Relaxed structures: ZrN

Biaxial strain was applied to ZrN in the (001) plane. Positive strain is tensile. The atoms and the rest of the lattice relaxed, so that the only stress is the imposed one.

ZrN (Fm-3m), +1.2% biaxial strain in the (001) plane, relaxed in PBEsol (our DFT code):
{"group": "I4/mmm", "cell": {"a": 3.257, "c": 4.53}, "sites": [["N", "2a", 0, 0, 0], ["Zr", "2b", 0, 0, 0.5]]}

ZrN (Fm-3m), +1.2% biaxial strain in the (001) plane, relaxed in PBE (VASP):
{"group": "I4/mmm", "cell": {"a": 3.289, "c": 4.572}, "sites": [["N", "2a", 0, 0, 0], ["Zr", "2b", 0, 0, 0.5]]}

ZrN (Fm-3m), +2.4% biaxial strain in the (001) plane, relaxed in PBEsol (our DFT code):
{"group": "I4/mmm", "cell": {"a": 3.296, "c": 4.508}, "sites": [["N", "2a", 0, 0, 0], ["Zr", "2b", 0, 0, 0.5]]}

ZrN (Fm-3m), +2.4% biaxial strain in the (001) plane, relaxed in PBE (VASP):
{"group": "I4/mmm", "cell": {"a": 3.328, "c": 4.548}, "sites": [["N", "2a", 0, 0, 0], ["Zr", "2b", 0, 0, 0.5]]}

ZrN (Fm-3m), +3.6% biaxial strain in the (001) plane, relaxed in PBEsol (our DFT code):
{"group": "I4/mmm", "cell": {"a": 3.335, "c": 4.49}, "sites": [["N", "2a", 0, 0, 0], ["Zr", "2b", 0, 0, 0.5]]}

ZrN (Fm-3m), +3.6% biaxial strain in the (001) plane, relaxed in PBE (VASP):
{"group": "I4/mmm", "cell": {"a": 3.367, "c": 4.528}, "sites": [["N", "2a", 0, 0, 0], ["Zr", "2b", 0, 0, 0.5]]}

ZrN (Fm-3m), +3.6% biaxial strain in the (001) plane, relaxed in r2SCAN (our DFT code):
{"group": "I4/mmm", "cell": {"a": 3.359, "c": 4.517}, "sites": [["N", "2a", 0, 0, 0], ["Zr", "2b", 0, 0, 0.5]]}

ZrN (Fm-3m), +3.6% biaxial strain in the (001) plane, other dimensions held, relaxed in PBEsol (our DFT code):
{"group": "I4/mmm", "cell": {"a": 3.335, "c": 4.552}, "sites": [["N", "2a", 0, 0, 0], ["Zr", "2b", 0, 0, 0.5]]}

ZrN (Fm-3m), +3.6% biaxial strain in the (001) plane, other dimensions held, relaxed in PBE (VASP):
{"group": "I4/mmm", "cell": {"a": 3.367, "c": 4.596}, "sites": [["N", "2a", 0, 0, 0], ["Zr", "2b", 0, 0, 0.5]]}

ZrN (Fm-3m), +3.6% biaxial strain in the (001) plane, other dimensions held, relaxed in r2SCAN (our DFT code):
{"group": "I4/mmm", "cell": {"a": 3.359, "c": 4.586}, "sites": [["N", "2a", 0, 0, 0], ["Zr", "2b", 0, 0, 0.5]]}
